Relaxed structures: Sr2FeO3F

One point defect at a time was put into Sr2FeO3F: O vacancy (next to 1 Fe); F vacancy; Sr vacancy (next to 4 F and 5 O). The perfect cell has 28 atoms. Its lattice was held, and the atoms relaxed.

Sr2FeO3F (I4mm), spin-polarized, relaxed in HSE06:
{"group": "I4mm", "cell": {"a": 3.873, "c": 12.981}, "sites": [["F", "2a", 0, 0, 0.8151], ["Fe", "2a", 0, 0, 0.6165], ["O", "2a", 0, 0, 0.469], ["O", "4b", 0, 0.5, 0.1423], ["Sr", "2a", 0, 0, 0.0001], ["Sr", "2a", 0, 0, 0.2709]]}

Sr2FeO3F (I4mm), spin-polarized, relaxed in PBEsol:
{"group": "I4mm", "cell": {"a": 3.793, "c": 13.071}, "sites": [["F", "2a", 0, 0, 0.1834], ["Fe", "2a", 0, 0, 0.3846], ["O", "2a", 0, 0, 0.5325], ["O", "4b", 0, 0.5, 0.357], ["Sr", "2a", 0, 0, 0.0008], ["Sr", "2a", 0, 0, 0.7283]]}

A neutral O vacancy (next to 1 Fe) in Sr2FeO3F (I4mm), 28-atom cell, spin-polarized, relaxed in HSE06:
27
Lattice="-1.9364 1.9364 -6.4907 7.7456 0.0001 0 -0.0001 -7.7456 0" pbc="T T T"
Sr -1.891 -1.891 -6.468
Sr 1.891 1.891 -6.468
Sr 1.893 -1.893 -6.44
Fe 0.001 -3.872 -4.996
Fe 3.872 -0.001 -4.996
Fe 3.867 -3.867 -4.913
Fe 0.002 -0.002 -4.927
O 3.873 -5.819 -4.701
O 1.922 -3.872 -4.678
O 5.819 -3.873 -4.701
O 3.872 -1.922 -4.678
O -0.003 -5.814 -4.632
O -0.003 -1.931 -4.631
O 1.931 0.003 -4.631
O 5.814 0.003 -4.632
Sr 5.786 -5.786 -3.091
Sr 1.949 -5.797 -2.964
Sr 1.945 -1.945 -2.976
Sr 5.797 -1.949 -2.964
F -0.001 -3.863 -2.384
F 0.022 -0.022 -2.412
F 3.863 0.001 -2.384
F 3.886 -3.886 -2.309
O 1.934 -5.817 -0.42
O 1.933 -1.933 -0.378
O 5.817 -1.934 -0.42
Sr 0.049 -0.049 -0.012

A neutral O vacancy (next to 1 Fe) in Sr2FeO3F (I4mm), 28-atom cell, spin-polarized, relaxed in PBEsol (doubtful):
27
Lattice="-1.8965 1.8965 -6.5356 7.5866 0.0005 0 -0.0005 -7.5866 0" pbc="T T T"
Sr -1.827 -1.826 -6.508
Sr 1.82 -1.82 -6.494
Sr 1.826 1.827 -6.508
Fe 0.006 -3.784 -5.05
Fe 3.784 -0.006 -5.05
Fe 3.782 -3.782 -4.995
Fe 0.008 -0.008 -4.934
O 3.793 -5.639 -4.799
O 5.639 -3.793 -4.799
O 0.004 -5.672 -4.679
O 1.941 -3.791 -4.692
O 3.791 -1.941 -4.692
O 5.672 -0.004 -4.679
O -0.002 -1.915 -4.588
O 1.915 0.002 -4.588
Sr 5.671 -5.671 -3.13
Sr 1.913 -5.672 -2.972
Sr 1.914 -1.914 -3.002
Sr 5.672 -1.913 -2.972
F -0.114 -3.895 -2.353
F -0.116 0.116 -2.361
F 3.895 0.114 -2.353
F 3.916 -3.916 -2.314
O 1.924 -5.667 -0.463
O 1.908 -1.908 -0.453
O 5.667 -1.924 -0.463
Sr 0.08 -0.08 -0.003

A neutral O vacancy (next to 1 Fe) in Sr2FeO3F (I4mm), 28-atom cell, spin-polarized, relaxed in r2SCAN:
27
Lattice="-1.9273 1.9273 -6.5174 7.7094 0.0002 0 -0.0002 -7.7094 0" pbc="T T T"
Sr -1.881 -1.88 -6.494
Sr 1.88 -1.88 -6.474
Sr 1.88 1.881 -6.494
Fe 0.001 -3.851 -5.013
Fe 0.003 -0.003 -4.95
Fe 3.851 -0.001 -5.013
Fe 3.848 -3.848 -4.946
O -0.003 -5.784 -4.654
O 3.855 -5.772 -4.728
O 1.933 -3.853 -4.694
O 5.772 -3.855 -4.728
O 3.853 -1.933 -4.694
O 5.784 0.003 -4.654
O -0.002 -1.924 -4.632
O 1.924 0.002 -4.632
Sr 5.762 -5.762 -3.093
Sr 1.939 -5.77 -2.968
Sr 1.937 -1.937 -2.982
Sr 5.77 -1.939 -2.968
F -0.019 -3.865 -2.393
F -0.003 0.003 -2.413
F 3.865 0.019 -2.393
F 3.886 -3.886 -2.334
O 1.93 -5.781 -0.435
O 1.93 -1.93 -0.393
O 5.781 -1.93 -0.435
Sr 0.05 -0.05 -0.007

A neutral F vacancy in Sr2FeO3F (I4mm), 28-atom cell, spin-polarized, relaxed in HSE06:
27
Lattice="-1.9364 1.9364 -6.4907 7.7456 0.0001 0 -0.0001 -7.7456 0" pbc="T T T"
Sr 1.847 -1.847 -6.453
Sr -1.854 1.854 -6.456
Fe 3.882 -3.882 -5.125
Fe -0.005 -3.877 -4.97
Fe 3.877 0.005 -4.97
O 3.876 -5.798 -4.68
O 1.951 -3.877 -4.728
O 5.798 -3.876 -4.68
O 3.877 -1.951 -4.728
O -0.005 -1.951 -4.582
Fe -0.005 0.005 -4.616
O 1.951 0.005 -4.582
O -0.005 -5.791 -4.548
O 5.791 0.005 -4.548
Sr 2.014 -5.73 -2.999
Sr 5.732 -5.732 -2.974
Sr 2.012 -2.012 -2.994
Sr 5.73 -2.014 -2.999
F 0.006 -3.869 -2.421
F 3.871 -3.871 -2.376
F 3.869 -0.006 -2.421
O 5.876 -5.876 -0.508
O 1.884 -1.884 -0.543
O 1.908 -5.837 -0.408
O 5.837 -1.908 -0.408
Sr 0.075 -3.791 -0.021
Sr 3.791 -0.075 -0.021

A neutral F vacancy in Sr2FeO3F (I4mm), 28-atom cell, spin-polarized, relaxed in PBEsol:
27
Lattice="-1.8965 1.8965 -6.5356 7.5866 0.0005 0 -0.0005 -7.5866 0" pbc="T T T"
Sr 1.819 -1.819 -6.519
Sr -1.825 1.825 -6.521
Fe 3.8 -3.8 -5.155
Fe -0.005 -3.797 -5.028
Fe 3.797 0.005 -5.028
O 3.797 -5.683 -4.713
O 1.905 -3.798 -4.744
O 5.683 -3.797 -4.713
O 3.798 -1.905 -4.744
Fe -0.003 0.003 -4.65
O -0.005 -5.701 -4.571
O -0.004 -1.883 -4.591
O 1.883 0.004 -4.591
O 5.701 0.005 -4.571
Sr 1.968 -5.619 -3.004
Sr 5.62 -5.62 -2.983
Sr 1.966 -1.966 -3.006
Sr 5.619 -1.968 -3.004
F -0.011 -3.801 -2.422
F 3.798 -3.798 -2.386
F 3.801 0.011 -2.422
O 1.853 -1.853 -0.564
O 5.74 -5.74 -0.513
O 1.877 -5.707 -0.437
O 5.707 -1.877 -0.437
Sr 0.064 -3.724 -0.035
Sr 3.724 -0.064 -0.035

A neutral F vacancy in Sr2FeO3F (I4mm), 28-atom cell, spin-polarized, relaxed in r2SCAN:
27
Lattice="-1.9273 1.9273 -6.5174 7.7094 0.0002 0 -0.0002 -7.7094 0" pbc="T T T"
Sr 1.851 -1.851 -6.491
Sr -1.855 1.855 -6.496
Fe 3.86 -3.86 -5.132
Fe -0.004 -3.857 -4.998
Fe 3.857 0.004 -4.998
O 3.858 -5.772 -4.704
O 1.938 -3.858 -4.731
O 5.772 -3.858 -4.704
O 3.858 -1.938 -4.731
Fe -0.002 0.002 -4.65
O -0.005 -5.774 -4.583
O -0.004 -1.933 -4.599
O 1.933 0.004 -4.599
O 5.774 0.005 -4.583
Sr 1.998 -5.709 -3
Sr 5.711 -5.711 -2.984
Sr 1.999 -1.999 -2.992
Sr 5.709 -1.998 -3
F 0.002 -3.855 -2.431
F 3.854 -3.854 -2.395
F 3.855 -0.002 -2.431
O 5.827 -5.827 -0.503
O 1.892 -1.892 -0.512
O 1.909 -5.799 -0.42
O 5.799 -1.909 -0.42
Sr 0.066 -3.785 -0.022
Sr 3.785 -0.066 -0.022

A neutral Sr vacancy (next to 4 F and 5 O) in Sr2FeO3F (I4mm), 28-atom cell, spin-polarized, relaxed in HSE06:
27
Lattice="-1.9364 1.9364 -6.4907 7.7456 0.0001 0 -0.0001 -7.7456 0" pbc="T T T"
Sr 5.78 -5.78 -6.477
Fe -0.029 0.029 -4.986
Fe -0.007 -3.882 -4.912
Fe 3.882 0.007 -4.912
O 0.057 -5.718 -4.761
Fe 3.926 -3.926 -4.824
O 5.718 -0.057 -4.761
O 3.815 -5.925 -4.682
O 1.839 -3.867 -4.65
O 5.925 -3.815 -4.682
O 0.014 -2.008 -4.702
O 3.867 -1.839 -4.65
O 2.008 -0.014 -4.702
Sr 1.896 -5.842 -2.926
Sr 1.926 -1.926 -2.916
Sr 5.842 -1.896 -2.926
F 3.722 -3.722 -2.54
F 0.162 -0.162 -2.463
F 0.176 -3.654 -2.388
F 3.654 -0.176 -2.388
O 1.943 -5.786 -0.39
O 5.786 -1.943 -0.39
O 1.94 -1.94 -0.337
O 5.821 -5.821 -0.16
Sr 3.917 -7.704 -0.051
Sr 3.917 -3.917 -0.057
Sr 7.704 -3.917 -0.051

A neutral Sr vacancy (next to 4 F and 5 O) in Sr2FeO3F (I4mm), 28-atom cell, spin-polarized, relaxed in PBEsol:
27
Lattice="-1.8965 1.8965 -6.5356 7.5866 0.0005 0 -0.0005 -7.5866 0" pbc="T T T"
Fe -0.021 -3.814 -4.968
Fe -0.032 0.032 -5.021
Fe 3.814 0.021 -4.968
Fe 3.838 -3.838 -4.912
O 0.049 -5.633 -4.772
O 5.633 -0.049 -4.772
O 3.746 -5.761 -4.71
O 1.834 -3.79 -4.689
O 5.761 -3.746 -4.71
O 0.011 -1.947 -4.73
O 3.79 -1.834 -4.689
O 1.947 -0.011 -4.73
Sr 1.892 -1.892 -2.951
Sr 1.871 -5.706 -2.944
Sr 5.706 -1.871 -2.944
F 3.63 -3.63 -2.463
F 0.173 -3.596 -2.394
F 0.167 -0.167 -2.427
F 3.596 -0.173 -2.394
O 1.893 -5.682 -0.408
O 5.682 -1.893 -0.408
O 1.896 -1.896 -0.34
O 5.702 -5.702 -0.202
Sr 3.821 -7.558 -0.059
Sr 7.558 -3.821 -0.059
Sr 7.567 -7.567 -0.019
Sr 3.82 -3.82 -0.047

A neutral Sr vacancy (next to 4 F and 5 O) in Sr2FeO3F (I4mm), 28-atom cell, spin-polarized, relaxed in r2SCAN:
27
Lattice="-1.9273 1.9273 -6.5174 7.7094 0.0002 0 -0.0002 -7.7094 0" pbc="T T T"
Sr 5.756 -5.756 -6.515
Fe -0.03 0.03 -4.999
Fe -0.012 -3.868 -4.933
Fe 3.903 -3.903 -4.858
Fe 3.868 0.012 -4.933
O 0.053 -5.706 -4.771
O 5.706 -0.053 -4.771
O 3.801 -5.879 -4.695
O 1.846 -3.85 -4.671
O 5.879 -3.801 -4.695
O 0.013 -1.989 -4.721
O 3.85 -1.846 -4.671
O 1.989 -0.013 -4.721
Sr 1.891 -5.808 -2.934
Sr 1.919 -1.919 -2.93
Sr 5.808 -1.891 -2.934
F 3.698 -3.698 -2.521
F 0.164 -0.164 -2.461
F 0.175 -3.648 -2.406
F 3.648 -0.175 -2.406
O 1.929 -5.767 -0.397
O 5.767 -1.929 -0.397
O 1.929 -1.929 -0.341
O 5.795 -5.795 -0.178
Sr 3.893 -7.673 -0.057
Sr 3.892 -3.892 -0.056
Sr 7.673 -3.893 -0.057
